Crystal record: SrCoF4 (Cmcm)

SrCoF4 was built from SrMgF4 (Cmcm) by replacing Mg by Hg, then replacing Hg by Ca, then replacing Ca by Co.

Structure relaxed by r2SCAN in the program VASP. Relaxed separately: PBEsol (Quantum ESPRESSO) and the machine-learned potential PET-OMat-S.

Computing times, on virtual CPUs of a shared Intel Xeon server
Method | k-points | One run
r2SCAN (VASP) | 8×8×6 | not given
PBEsol (Quantum ESPRESSO) | 8×8×6 | 11 min on 16 CPUs
HSE06 (VASP) | 4×4×3 | not given
PET-OMat-S | n/a | under 1 s on 1 CPU
PBEsol+DMFT (w2dynamics) | 8×6×8 | not given
One run is the wall time to compute the 12-atom cell from scratch, at fixed geometry with those k-points, plus any analysis of its bands, orbitals and charges, which differs between methods. DMFT's k-points and times are for primitive cells, which can have fewer atoms, and one run covers its bands and all the iterations of its loop.

A machine-learned potential finds that this structure, once disturbed, distorts and gains at least 53 meV per atom. r2SCAN often misses the gap of magnetic compounds like this one. The density of states is a broadened average over interpolated bands, and can be 20% or more from the value at the Fermi level itself. The spins were started parallel, and another order may lie lower.

The crystal is orthorhombic (Cmcm). Its primitive cell in POSCAR format:
SrCoF4
1.0
2.069 -7.43 0
2.069 7.43 0
0 0 5.4505
F Co Sr
8 2 2
Direct
0 0 0.5
0 0 0
0.3949 0.6051 0.75
0.6051 0.3949 0.25
0.8095 0.1905 0.4954
0.1905 0.8095 0.5046
0.1905 0.8095 0.9954
0.8095 0.1905 0.0046
0.9071 0.0929 0.75
0.0929 0.9071 0.25
0.6654 0.3346 0.75
0.3346 0.6654 0.25

At 0 K, PET-OMat-S finds it unstable against strain.

Method | Formation energy (eV/atom) | Spin moment per atom (μB) | Volume per atom (Å³) | Density of states within 0.4 eV of E_F (states/eV per atom)
r2SCAN | −3.138 | 0.50 | 13.96 | 0.42
PBEsol | −2.724 | 0.50 | 13.93 | 0.54
PET-OMat-S | n/a | n/a | 14.94 | n/a

It has no band gap in r2SCAN, and the states at the Fermi level are mainly Co d. Dynamical mean-field theory (PBEsol+DMFT in w2dynamics; U = 8.1 eV and J = 0.88 eV on Co d; a static U of 12 eV on F p) describes the paramagnet at 600 K. Such results depend on U and J. The paramagnet is an insulator, but the Monte Carlo doesn't settle the size of its gap. It has unscreened d moments of up to 2.9 μB.